Relaxed structures: BaFeO3

Shear strain was applied to BaFeO3 between [1-100] and [11-20]. The strain is the decrease of the right angle between them, in hundredths of a radian. Only the atoms relaxed in the strained cells.

BaFeO3 (P63/mmc), +2.25% shear strain between [1-100] and [11-20], spin-polarized, relaxed in PBEsol (VASP):
{"group": "P2_1/m", "cell": {"a": 5.585, "b": 4.751, "c": 5.64, "beta": 119.03}, "sites": [["Ba", "2e", 0.3335, 0.75, 0.6663], ["Fe", "2a", 0, 0, 0], ["O", "2e", 0.1467, 0.25, 0.2955], ["O", "2e", 0.1513, 0.25, 0.8508], ["O", "2e", 0.298, 0.75, 0.1468]]}

BaFeO3 (P63/mmc), +4.5% shear strain between [1-100] and [11-20], spin-polarized, relaxed in PBEsol (VASP):
{"group": "P2_1/m", "cell": {"a": 5.53, "b": 4.751, "c": 5.641, "beta": 118.05}, "sites": [["Ba", "2e", 0.3339, 0.75, 0.6661], ["Fe", "2a", 0, 0, 0], ["O", "2e", 0.1443, 0.25, 0.293], ["O", "2e", 0.1538, 0.25, 0.8506], ["O", "2e", 0.298, 0.75, 0.1446]]}

BaFeO3 (P63/mmc), +6.75% shear strain between [1-100] and [11-20], spin-polarized, relaxed in PBEsol (VASP):
{"group": "P2_1/m", "cell": {"a": 5.476, "b": 4.751, "c": 5.643, "beta": 117.07}, "sites": [["Ba", "2e", 0.3345, 0.75, 0.6659], ["Fe", "2a", 0, 0, 0], ["O", "2e", 0.142, 0.25, 0.2905], ["O", "2e", 0.1562, 0.25, 0.8504], ["O", "2e", 0.2981, 0.75, 0.1424]]}
